Relaxed structures: Sc2InN3

In Sc2InN3, every Sc atom was replaced by Al or Ga. Each began in the structure of Sc2InN3, and the atoms and the lattice relaxed within its symmetry.

Al2InN3 (C2/m), unstable to distortion according to a learned potential, relaxed in PBEsol (VASP):
{"group": "C2/m", "cell": {"a": 15.697, "b": 3.009, "c": 5.306, "beta": 109.31}, "sites": [["Al", "4i", 0.085, 0.5, 0.9196], ["Al", "4i", 0.2481, 0, 0.2364], ["In", "4i", 0.0884, 0, 0.4184], ["N", "2a", 0, 0, 0], ["N", "2d", 0, 0.5, 0.5], ["N", "4i", 0.1688, 0, 0.8526], ["N", "4i", 0.1771, 0.5, 0.315]]}

Ga2InN3 (C2/m), unstable to distortion according to a learned potential, relaxed in PBEsol (VASP):
{"group": "C2/m", "cell": {"a": 16.047, "b": 3.08, "c": 5.449, "beta": 109.28}, "sites": [["Ga", "4i", 0.084, 0.5, 0.9181], ["Ga", "4i", 0.246, 0, 0.2297], ["In", "4i", 0.0872, 0, 0.417], ["N", "2a", 0, 0, 0], ["N", "2d", 0, 0.5, 0.5], ["N", "4i", 0.1687, 0, 0.8393], ["N", "4i", 0.1729, 0.5, 0.3038]]}

Al2InN3 (C2/m), held on the lattice of Sc2InN3, relaxed in PBEsol (VASP):
{"group": "C2/m", "cell": {"a": 16.604, "b": 3.212, "c": 5.56, "beta": 109.14}, "sites": [["Al", "4i", 0.0803, 0.5, 0.9146], ["Al", "4i", 0.2368, 0, 0.1987], ["In", "4i", 0.0898, 0, 0.4193], ["N", "2a", 0, 0, 0], ["N", "2d", 0, 0.5, 0.5], ["N", "4i", 0.1682, 0.5, 0.2675], ["N", "4i", 0.1724, 0, 0.8313]]}
